Relaxed structures: Mg3Au12In

In Mg3Au12In, one Au atom in 24 (site 4 of 5) was replaced by Li, Ga or Cd. All runs used one cell of 32 atoms, in which the atoms and the lattice relaxed.

Mg3Au12In (P4/mmm), relaxed in r2SCAN+D3(BJ)-ATM:
{"group": "P4/mmm", "cell": {"a": 4.09, "c": 16.652}, "sites": [["Au", "1c", 0.5, 0.5, 0], ["Au", "1d", 0.5, 0.5, 0.5], ["Au", "2h", 0.5, 0.5, 0.2458], ["Au", "4i", 0, 0.5, 0.1231], ["Au", "4i", 0, 0.5, 0.3689], ["In", "1b", 0, 0, 0.5], ["Mg", "1a", 0, 0, 0], ["Mg", "2g", 0, 0, 0.2469]]}

Li substituting for Au (site 4 of 5) in Mg3Au12In (P4/mmm), 1 in 24, relaxed in r2SCAN:
32
Lattice="-4.04 4.1048 0 -4.04 -4.1048 0 0 4.1048 16.8927" pbc="T T T"
Au -5.937 -2.052 0.055
Au -2.143 -2.052 0.055
Li -4.04 -2.052 2.075
Au -6.06 0 2.076
Au -2.02 0 2.076
Au -4.04 2.052 2.077
Au -6.189 2.052 4.092
Au -1.891 2.052 4.092
Mg -4.04 0.094 4.18
Mg -4.04 4.01 4.18
Au -4.04 -2.052 6.228
Au -6.06 0 6.195
Au -2.02 0 6.195
Au -4.04 2.052 6.243
In -4.04 0.012 8.442
Au -6.094 2.052 8.446
Au -1.986 2.052 8.446
In -4.04 4.092 8.442
Au -4.04 2.052 10.644
Au -6.06 4.105 10.665
Au -2.02 4.105 10.665
Au -4.04 6.157 10.708
Mg -4.04 0.012 12.734
Au -6.05 2.052 12.746
Au -2.03 2.052 12.746
Mg -4.04 4.093 12.734
Au -4.04 2.052 14.82
Au -6.06 4.105 14.831
Au -2.02 4.105 14.831
Au -4.04 6.157 14.812
Mg -4.04 4.192 16.875
Mg -4.04 8.123 16.875

Li substituting for Au (site 4 of 5) in Mg3Au12In (P4/mmm), 1 in 24, relaxed in PBEsol:
32
Lattice="-4.0294 4.0795 0 -4.0294 -4.0795 0 0 4.0795 16.6466" pbc="T T T"
Au -5.954 -2.04 0.046
Au -2.105 -2.04 0.046
Au -6.044 0 2.05
Au -2.015 0 2.05
Li -4.029 -2.04 2.05
Au -4.029 2.04 2.051
Au -6.138 2.04 4.049
Au -1.92 2.04 4.049
Mg -4.029 0.073 4.125
Mg -4.029 4.007 4.125
Au -4.029 -2.04 6.137
Au -6.044 0 6.128
Au -2.015 0 6.128
Au -4.029 2.04 6.173
In -4.029 0.008 8.32
Au -6.074 2.04 8.321
Au -1.985 2.04 8.321
In -4.029 4.072 8.32
Au -4.029 2.04 10.473
Au -6.044 4.079 10.496
Au -2.015 4.079 10.496
Au -4.029 6.119 10.524
Mg -4.029 0.008 12.541
Mg -4.029 4.071 12.541
Au -6.032 2.04 12.553
Au -2.026 2.04 12.553
Au -4.029 2.04 14.611
Au -6.044 4.079 14.611
Au -2.015 4.079 14.611
Au -4.029 6.119 14.586
Mg -4.029 4.146 16.632
Mg -4.029 8.092 16.632

Li substituting for Au (site 4 of 5) in Mg3Au12In (P4/mmm), 1 in 24, relaxed in r2SCAN+D3(BJ)-ATM:
32
Lattice="-4.0251 4.0952 0 -4.0251 -4.0952 0 0 4.0952 16.8124" pbc="T T T"
Au -5.916 -2.048 0.056
Au -2.134 -2.048 0.056
Li -4.025 -2.048 2.066
Au -6.038 0 2.067
Au -2.013 0 2.067
Au -4.025 2.048 2.068
Au -6.166 2.048 4.072
Au -1.884 2.048 4.072
Mg -4.025 0.091 4.159
Mg -4.025 4.005 4.159
Au -4.025 -2.048 6.202
Au -6.038 0 6.168
Au -2.013 0 6.168
Au -4.025 2.048 6.209
In -4.025 0.011 8.401
Au -6.068 2.048 8.405
Au -1.982 2.048 8.405
In -4.025 4.084 8.401
Au -4.025 2.048 10.592
Au -6.038 4.095 10.614
Au -2.013 4.095 10.614
Au -4.025 6.143 10.651
Mg -4.025 0.011 12.674
Au -6.028 2.048 12.686
Au -2.022 2.048 12.686
Mg -4.025 4.084 12.674
Au -4.025 2.048 14.749
Au -4.025 6.143 14.744
Au -6.038 4.095 14.761
Au -2.013 4.095 14.761
Mg -4.025 4.179 16.797
Mg -4.025 8.107 16.797

Ga substituting for Au (site 4 of 5) in Mg3Au12In (P4/mmm), 1 in 24, relaxed in r2SCAN:
32
Lattice="-4.0295 4.1788 0 -4.0295 -4.1788 0 0 4.1788 16.6932" pbc="T T T"
Au -5.927 -2.089 0.041
Au -2.132 -2.089 0.041
Ga -4.029 -2.089 2.06
Au -6.044 0 2.058
Au -2.015 0 2.058
Au -4.029 2.089 2.056
Mg -4.029 0.097 4.134
Au -6.172 2.089 4.072
Au -1.887 2.089 4.072
Mg -4.029 4.082 4.134
Au -6.044 0 6.128
Au -2.015 0 6.128
Au -4.029 2.089 6.142
Au -4.029 -2.089 6.225
In -4.029 0.008 8.333
In -4.029 4.171 8.333
Au -6.05 2.089 8.359
Au -2.009 2.089 8.359
Au -4.029 2.089 10.512
Au -6.044 4.179 10.536
Au -2.015 4.179 10.536
Au -4.029 6.268 10.544
Mg -4.029 0.003 12.576
Au -6.046 2.089 12.58
Au -2.013 2.089 12.58
Mg -4.029 4.175 12.576
Au -4.029 2.089 14.602
Au -6.044 4.179 14.65
Au -2.015 4.179 14.65
Au -4.029 6.268 14.662
Mg -4.029 4.27 16.678
Mg -4.029 8.267 16.678

Ga substituting for Au (site 4 of 5) in Mg3Au12In (P4/mmm), 1 in 24, relaxed in PBEsol:
32
Lattice="-4.0078 4.142 0 -4.0078 -4.142 0 0 4.142 16.5439" pbc="T T T"
Au -5.914 -2.071 0.034
Au -2.102 -2.071 0.034
Ga -4.008 -2.071 2.045
Au -6.012 0 2.042
Au -2.004 0 2.042
Au -4.008 2.071 2.04
Au -6.115 2.071 4.046
Au -1.9 2.071 4.046
Mg -4.008 0.089 4.109
Mg -4.008 4.053 4.109
Au -6.012 0 6.095
Au -2.004 0 6.095
Au -4.008 2.071 6.121
Au -4.008 -2.071 6.156
In -4.008 0.005 8.261
Au -6.022 2.071 8.283
Au -1.994 2.071 8.283
In -4.008 4.137 8.261
Au -4.008 2.071 10.407
Au -6.012 4.142 10.428
Au -2.004 4.142 10.428
Au -4.008 6.213 10.434
Mg -4.008 0.002 12.458
Au -6.01 2.071 12.46
Au -2.006 2.071 12.46
Mg -4.008 4.14 12.458
Au -4.008 2.071 14.48
Au -6.012 4.142 14.513
Au -2.004 4.142 14.513
Au -4.008 6.213 14.512
Mg -4.008 4.225 16.524
Mg -4.008 8.201 16.524

Ga substituting for Au (site 4 of 5) in Mg3Au12In (P4/mmm), 1 in 24, relaxed in r2SCAN+D3(BJ)-ATM:
32
Lattice="-4.0146 4.1639 0 -4.0146 -4.1639 0 0 4.1639 16.6366" pbc="T T T"
Au -5.907 -2.082 0.04
Au -2.122 -2.082 0.04
Au -4.015 2.082 2.049
Ga -4.015 -2.082 2.052
Au -6.022 0 2.051
Au -2.007 0 2.051
Mg -4.015 0.094 4.12
Au -6.147 2.082 4.057
Au -1.883 2.082 4.057
Mg -4.015 4.07 4.12
Au -6.022 0 6.11
Au -2.007 0 6.11
Au -4.015 2.082 6.121
Au -4.015 -2.082 6.201
In -4.015 0.006 8.305
Au -6.025 2.082 8.329
Au -2.005 2.082 8.329
In -4.015 4.158 8.305
Au -4.015 2.082 10.478
Au -6.022 4.164 10.5
Au -2.007 4.164 10.5
Au -4.015 6.246 10.503
Mg -4.015 0.003 12.534
Au -6.025 2.082 12.538
Au -2.004 2.082 12.538
Mg -4.015 4.161 12.534
Au -4.015 2.082 14.553
Au -6.022 4.164 14.6
Au -2.007 4.164 14.6
Au -4.015 6.246 14.614
Mg -4.015 4.252 16.622
Mg -4.015 8.24 16.622

Cd substituting for Au (site 4 of 5) in Mg3Au12In (P4/mmm), 1 in 24, relaxed in r2SCAN:
32
Lattice="-4.0535 4.1457 0 -4.0535 -4.1457 0 0 4.1457 16.8522" pbc="T T T"
Cd -4.053 -2.073 2.076
Au -6.08 0 2.076
Au -2.027 0 2.076
Au -4.053 2.073 2.077
Mg -4.053 0.094 4.221
Au -6.139 2.073 4.166
Au -1.968 2.073 4.166
Mg -4.053 4.052 4.221
Au -6.08 0 6.234
Au -2.027 0 6.234
Au -4.053 -2.073 6.252
Au -4.053 2.073 6.258
In -4.053 0 8.435
Au -6.091 2.073 8.446
Au -2.016 2.073 8.446
In -4.053 4.146 8.435
Au -4.053 2.073 10.62
Au -6.08 4.146 10.636
Au -2.027 4.146 10.636
Au -4.053 6.219 10.646
Mg -4.053 0.007 12.679
Au -6.076 2.073 12.687
Au -2.031 2.073 12.687
Mg -4.053 4.139 12.679
Au -4.053 2.073 14.748
Au -4.053 6.219 14.744
Au -6.08 4.146 14.753
Au -2.027 4.146 14.753
Au -6.022 2.073 16.835
Au -2.085 2.073 16.835
Mg -4.053 4.24 16.792
Mg -4.053 8.197 16.792

Cd substituting for Au (site 4 of 5) in Mg3Au12In (P4/mmm), 1 in 24, relaxed in PBEsol:
32
Lattice="-4.0384 4.1076 0 -4.0384 -4.1076 0 0 4.1076 16.6691" pbc="T T T"
Cd -4.038 -2.054 2.057
Au -6.058 0 2.057
Au -2.019 0 2.057
Au -4.038 2.054 2.056
Au -6.101 2.054 4.126
Au -1.976 2.054 4.126
Mg -4.038 0.079 4.176
Mg -4.038 4.029 4.176
Au -4.038 -2.054 6.187
Au -6.058 0 6.18
Au -2.019 0 6.18
Au -4.038 2.054 6.205
In -4.038 -0.001 8.343
In -4.038 4.108 8.343
Au -6.069 2.054 8.352
Au -2.008 2.054 8.352
Au -4.038 2.054 10.492
Au -6.058 4.108 10.507
Au -2.019 4.108 10.507
Au -4.038 6.161 10.514
Mg -4.038 0.005 12.537
Au -6.052 2.054 12.545
Au -2.024 2.054 12.545
Mg -4.038 4.102 12.537
Au -4.038 2.054 14.593
Au -6.058 4.108 14.592
Au -2.019 4.108 14.592
Au -4.038 6.161 14.579
Mg -4.038 4.186 16.614
Mg -4.038 8.137 16.614
Au -6.015 2.054 16.652
Au -2.062 2.054 16.652

Cd substituting for Au (site 4 of 5) in Mg3Au12In (P4/mmm), 1 in 24, relaxed in r2SCAN+D3(BJ)-ATM:
32
Lattice="-4.0412 4.1309 0 -4.0412 -4.1309 0 0 4.1309 16.7869" pbc="T T T"
Cd -4.041 -2.065 2.068
Au -6.062 0 2.068
Au -2.021 0 2.068
Au -4.041 2.065 2.068
Au -6.119 2.065 4.148
Au -1.964 2.065 4.148
Mg -4.041 0.09 4.203
Mg -4.041 4.041 4.203
Au -4.041 -2.065 6.228
Au -6.062 0 6.21
Au -2.021 0 6.21
Au -4.041 2.065 6.233
In -4.041 0 8.402
Au -6.072 2.065 8.413
Au -2.011 2.065 8.413
In -4.041 4.131 8.402
Au -4.041 2.065 10.578
Au -6.062 4.131 10.594
Au -2.021 4.131 10.594
Au -4.041 6.196 10.602
Mg -4.041 0.007 12.631
Au -6.058 2.065 12.639
Au -2.024 2.065 12.639
Mg -4.041 4.124 12.631
Au -4.041 2.065 14.692
Au -6.062 4.131 14.696
Au -2.021 4.131 14.696
Au -4.041 6.196 14.688
Mg -4.041 4.222 16.728
Mg -4.041 8.171 16.728
Au -6.005 2.065 16.77
Au -2.077 2.065 16.77
